Relaxed structures: GeSi2C3

In GeSi2C3, every Ge atom was replaced by Ti, Sn, Hf or Ta. Each began in the structure of GeSi2C3, and the atoms and the lattice relaxed within its symmetry.

GeSi2C3 (P3m1), relaxed in PBEsol (GPAW):
{"group": "P3m1", "cell": {"a": 3.139, "c": 7.692}, "sites": [["C", "1a", 0, 0, 0.4997], ["C", "1b", "1/3", "2/3", 0.8249], ["C", "1c", "2/3", "1/3", 0.1757], ["Ge", "1b", "1/3", "2/3", 0.0841], ["Si", "1a", 0, 0, 0.746], ["Si", "1c", "2/3", "1/3", 0.4196]]}

SnSi2C3 (P3m1), relaxed in PBEsol (GPAW):
{"group": "P3m1", "cell": {"a": 3.244, "c": 7.998}, "sites": [["C", "1a", 0, 0, 0.5006], ["C", "1b", "1/3", "2/3", 0.8098], ["C", "1c", "2/3", "1/3", 0.194], ["Si", "1a", 0, 0, 0.737], ["Si", "1c", "2/3", "1/3", 0.4251], ["Sn", "1b", "1/3", "2/3", 0.0835]]}

HfSi2C3 (P3m1), relaxed in PBEsol (GPAW):
{"group": "P3m1", "cell": {"a": 3.217, "c": 8.123}, "sites": [["C", "1a", 0, 0, 0.5011], ["C", "1b", "1/3", "2/3", 0.8075], ["C", "1c", "2/3", "1/3", 0.1962], ["Hf", "1b", "1/3", "2/3", 0.0807], ["Si", "1a", 0, 0, 0.737], ["Si", "1c", "2/3", "1/3", 0.4276]]}

TaSi2C3 (P3m1), relaxed in PBEsol (GPAW):
{"group": "P3m1", "cell": {"a": 3.161, "c": 8.052}, "sites": [["C", "1a", 0, 0, 0.5007], ["C", "1b", "1/3", "2/3", 0.8108], ["C", "1c", "2/3", "1/3", 0.1909], ["Si", "1a", 0, 0, 0.7411], ["Si", "1c", "2/3", "1/3", 0.4285], ["Ta", "1b", "1/3", "2/3", 0.078]]}

SnSi2C3 (P3m1), held on the lattice of GeSi2C3, relaxed in PBEsol (GPAW):
{"group": "P3m1", "cell": {"a": 3.139, "c": 7.692}, "sites": [["C", "1a", 0, 0, 0.5001], ["C", "1b", "1/3", "2/3", 0.8089], ["C", "1c", "2/3", "1/3", 0.1945], ["Si", "1a", 0, 0, 0.7377], ["Si", "1c", "2/3", "1/3", 0.427], ["Sn", "1b", "1/3", "2/3", 0.0817]]}
